Relaxed structures: Nb4CN3

In Nb4CN3, every Nb atom was replaced by Ti, Zr or Hf. Each began in the structure of Nb4CN3, and the atoms and the lattice relaxed within its symmetry.

Nb4CN3 (Amm2), relaxed in PBEsol (our DFT code):
{"group": "Amm2", "cell": {"a": 2.958, "b": 5.695, "c": 10.243}, "sites": [["C", "2a", 0, 0, 0.5835], ["N", "2a", 0, 0, 0.0814], ["N", "2b", 0.5, 0, 0.3338], ["N", "2b", 0.5, 0, 0.8345], ["Nb", "4d", 0, 0.2494, 0.4169], ["Nb", "4e", 0.5, 0.2491, 0.6665]]}

Nb4CN3 (Amm2), relaxed in vdW-DF3-opt1 (Quantum ESPRESSO):
{"group": "Amm2", "cell": {"a": 2.968, "b": 5.718, "c": 10.276}, "sites": [["C", "2a", 0, 0, 0.5836], ["N", "2a", 0, 0, 0.0814], ["N", "2b", 0.5, 0, 0.3337], ["N", "2b", 0.5, 0, 0.8345], ["Nb", "4d", 0, 0.2493, 0.4169], ["Nb", "4e", 0.5, 0.249, 0.6665]]}

Nb4CN3 (Amm2), relaxed in r2SCAN+SOC (our DFT code):
{"group": "Amm2", "cell": {"a": 2.979, "b": 5.729, "c": 10.313}, "sites": [["C", "2a", 0, 0, 0.5837], ["N", "2a", 0, 0, 0.0813], ["N", "2b", 0.5, 0, 0.3336], ["N", "2b", 0.5, 0, 0.8348], ["Nb", "4d", 0, 0.2491, 0.417], ["Nb", "4e", 0.5, 0.2486, 0.6663]]}

Nb4CN3 (Amm2), relaxed in HSE06 (our DFT code):
{"group": "Amm2", "cell": {"a": 2.962, "b": 5.694, "c": 10.248}, "sites": [["C", "2a", 0, 0, 0.5837], ["N", "2a", 0, 0, 0.0813], ["N", "2b", 0.5, 0, 0.3337], ["N", "2b", 0.5, 0, 0.8348], ["Nb", "4d", 0, 0.2492, 0.417], ["Nb", "4e", 0.5, 0.2487, 0.6662]]}

Nb4CN3 (Amm2), relaxed in AM05 (SIESTA):
{"group": "Amm2", "cell": {"a": 2.96, "b": 5.701, "c": 10.247}, "sites": [["C", "2a", 0, 0, 0.5836], ["N", "2a", 0, 0, 0.0815], ["N", "2b", 0.5, 0, 0.3338], ["N", "2b", 0.5, 0, 0.8345], ["Nb", "4d", 0, 0.2493, 0.4169], ["Nb", "4e", 0.5, 0.249, 0.6664]]}

Ti4CN3 (Amm2), spin-polarized, relaxed in PBEsol (our DFT code):
{"group": "Amm2", "cell": {"a": 2.904, "b": 5.352, "c": 10.055}, "sites": [["C", "2a", 0, 0, 0.5853], ["N", "2a", 0, 0, 0.0798], ["N", "2b", 0.5, 0, 0.3324], ["N", "2b", 0.5, 0, 0.8355], ["Ti", "4d", 0, 0.2496, 0.9169], ["Ti", "4e", 0.5, 0.2497, 0.6666]]}

Ti4CN3 (Amm2), spin-polarized, relaxed in HSE06 (our DFT code):
{"group": "Amm2", "cell": {"a": 2.909, "b": 5.388, "c": 10.07}, "sites": [["C", "2a", 0, 0, 0.5864], ["N", "2a", 0, 0, 0.0812], ["N", "2b", 0.5, 0, 0.3315], ["N", "2b", 0.5, 0, 0.8344], ["Ti", "4d", 0, 0.2497, 0.9193], ["Ti", "4e", 0.5, 0.249, 0.664]]}

Zr4CN3 (Amm2), relaxed in PBEsol (our DFT code):
{"group": "Amm2", "cell": {"a": 3.141, "b": 5.785, "c": 10.87}, "sites": [["C", "2a", 0, 0, 0.5852], ["N", "2a", 0, 0, 0.0792], ["N", "2b", 0.5, 0, 0.333], ["N", "2b", 0.5, 0, 0.8357], ["Zr", "4d", 0, 0.2499, 0.917], ["Zr", "4e", 0.5, 0.2492, 0.6665]]}

Zr4CN3 (Amm2), relaxed in vdW-DF3-opt1 (Quantum ESPRESSO):
{"group": "Amm2", "cell": {"a": 3.15, "b": 5.806, "c": 10.903}, "sites": [["C", "2a", 0, 0, 0.5852], ["N", "2a", 0, 0, 0.0792], ["N", "2b", 0.5, 0, 0.333], ["N", "2b", 0.5, 0, 0.8356], ["Zr", "4d", 0, 0.2499, 0.917], ["Zr", "4e", 0.5, 0.2491, 0.6665]]}

Zr4CN3 (Amm2), relaxed in LDA (VASP):
{"group": "Amm2", "cell": {"a": 3.123, "b": 5.755, "c": 10.809}, "sites": [["C", "2a", 0, 0, 0.5851], ["N", "2a", 0, 0, 0.0794], ["N", "2b", 0.5, 0, 0.3331], ["N", "2b", 0.5, 0, 0.8355], ["Zr", "4d", 0, 0.2499, 0.9169], ["Zr", "4e", 0.5, 0.2494, 0.6666]]}

Zr4CN3 (Amm2), relaxed in r2SCAN+SOC (our DFT code):
{"group": "Amm2", "cell": {"a": 3.171, "b": 5.806, "c": 10.974}, "sites": [["C", "2a", 0, 0, 0.5854], ["N", "2a", 0, 0, 0.0789], ["N", "2b", 0.5, 0, 0.3327], ["N", "2b", 0.5, 0, 0.8361], ["Zr", "4d", 0, 0.2499, 0.9171], ["Zr", "4e", 0.5, 0.2488, 0.6663]]}

Zr4CN3 (Amm2), relaxed in HSE06 (our DFT code):
{"group": "Amm2", "cell": {"a": 3.157, "b": 5.775, "c": 10.931}, "sites": [["C", "2a", 0, 0, 0.5855], ["N", "2a", 0, 0, 0.0785], ["N", "2b", 0.5, 0, 0.3326], ["N", "2b", 0.5, 0, 0.8362], ["Zr", "4d", 0, 0.2496, 0.9172], ["Zr", "4e", 0.5, 0.2488, 0.6664]]}

Zr4CN3 (Amm2), relaxed in AM05 (SIESTA):
{"group": "Amm2", "cell": {"a": 3.144, "b": 5.796, "c": 10.88}, "sites": [["C", "2a", 0, 0, 0.5851], ["N", "2a", 0, 0, 0.0793], ["N", "2b", 0.5, 0, 0.333], ["N", "2b", 0.5, 0, 0.8357], ["Zr", "4d", 0, 0.25, 0.4171], ["Zr", "4e", 0.5, 0.249, 0.6664]]}

Hf4CN3 (Amm2), relaxed in PBEsol (our DFT code):
{"group": "Amm2", "cell": {"a": 3.106, "b": 5.752, "c": 10.739}, "sites": [["C", "2a", 0, 0, 0.5853], ["Hf", "4d", 0, 0.2498, 0.4172], ["Hf", "4e", 0.5, 0.2486, 0.6662], ["N", "2a", 0, 0, 0.0793], ["N", "2b", 0.5, 0, 0.3328], ["N", "2b", 0.5, 0, 0.8358]]}

Hf4CN3 (Amm2), relaxed in HSE06 (our DFT code):
{"group": "Amm2", "cell": {"a": 3.129, "b": 5.754, "c": 10.828}, "sites": [["C", "2a", 0, 0, 0.5859], ["Hf", "4d", 0, 0.2498, 0.9176], ["Hf", "4e", 0.5, 0.2483, 0.666], ["N", "2a", 0, 0, 0.0784], ["N", "2b", 0.5, 0, 0.3322], ["N", "2b", 0.5, 0, 0.8362]]}

Zr4CN3 (Amm2), held on the lattice of Nb4CN3, relaxed in r2SCAN (our DFT code):
{"group": "Amm2", "cell": {"a": 2.978, "b": 5.729, "c": 10.315}, "sites": [["C", "2a", 0, 0, 0.5843], ["N", "2a", 0, 0, 0.0807], ["N", "2b", 0.5, 0, 0.3328], ["N", "2b", 0.5, 0, 0.8353], ["Zr", "4d", 0, 0.2497, 0.4167], ["Zr", "4e", 0.5, 0.2493, 0.6667]]}

Zr4CN3 (Amm2), held on the lattice of Nb4CN3, relaxed in PBEsol (our DFT code):
{"group": "Amm2", "cell": {"a": 2.958, "b": 5.695, "c": 10.243}, "sites": [["C", "2a", 0, 0, 0.5843], ["N", "2a", 0, 0, 0.0808], ["N", "2b", 0.5, 0, 0.3331], ["N", "2b", 0.5, 0, 0.8351], ["Zr", "4d", 0, 0.2498, 0.4166], ["Zr", "4e", 0.5, 0.2497, 0.6668]]}

Zr4CN3 (Amm2), held on the lattice of Nb4CN3, relaxed in HSE06 (our DFT code):
{"group": "Amm2", "cell": {"a": 2.962, "b": 5.694, "c": 10.248}, "sites": [["C", "2a", 0, 0, 0.5844], ["N", "2a", 0, 0, 0.0806], ["N", "2b", 0.5, 0, 0.3329], ["N", "2b", 0.5, 0, 0.8355], ["Zr", "4d", 0, 0.2499, 0.4166], ["Zr", "4e", 0.5, 0.2493, 0.6667]]}
